Crystal record: RuZnO4 (P2/c)

The starting structure is a calculated one from the Open Quantum Materials Database.

How was it computed?
The geometry is from r2SCAN (VASP, 520 eV cutoff) under symmetry constraints. Values from the machine-learned potential SevenNet-0 follow a separate relaxation.

Computing times, on virtual CPUs of a shared Intel Xeon server
Method | k-points | One run
r2SCAN (VASP) | 7×6×6 | not given
r2SCAN (GPAW) | 7×6×6 | 26 min on 8 CPUs
SevenNet-0 | n/a | under 1 s on 1 CPU
PBEsol+DMFT (w2dynamics) | 8×8×6 | not given
One run is the wall time to compute the 12-atom cell from scratch, at fixed geometry with those k-points, plus any analysis of its bands, orbitals and charges, which differs between methods. DMFT's k-points and times are for primitive cells, which can have fewer atoms, and one run covers its bands and all the iterations of its loop.

The density of states is a broadened average over interpolated bands, and can be 20% or more from the value at the Fermi level itself.

Where are the atoms?
The crystal is monoclinic (P2/c). Its primitive cell in POSCAR format:
RuZnO4
1.0
4.5075 0 0.0048
0 5.6256 0
-0.1837 0 5.0122
O Zn Ru
8 2 2
Direct
0.2368 0.1278 0.1029
0.7632 0.8722 0.8971
0.7632 0.1278 0.3971
0.2368 0.8722 0.6029
0.283 0.392 0.5656
0.717 0.608 0.4344
0.717 0.392 0.9344
0.283 0.608 0.0656
0 0.1667 0.75
0 0.8333 0.25
0.5 0.6628 0.75
0.5 0.3372 0.25

What does the calculation predict?
Property | r2SCAN | SevenNet-0
Formation energy (eV/atom) | −1.136 | −0.970
Volume per atom (Å³) | 10.59 | 11.01
Bulk modulus (GPa) | n/a | 120
Density of states within 0.4 eV of E_F (states/eV per atom) | 0.63 | n/a

It has no band gap in r2SCAN, and the states at the Fermi level are mainly Ru d and O p. Dynamical mean-field theory (PBEsol+DMFT in w2dynamics; U = 4.8 eV and J = 0.62 eV on Ru d; a static U of 8 eV on O p) describes the paramagnet at 600 K. Such results depend on U and J, and some true Mott insulators stay metals. The paramagnet is a metal whose quasiparticles are damped, so its mass enhancement is rough. It has a mass enhancement of 1.5 and no large unscreened d moment.

What is known of its stability?
At 0 K, SevenNet-0 finds no imaginary vibration in a supercell of 48 atoms.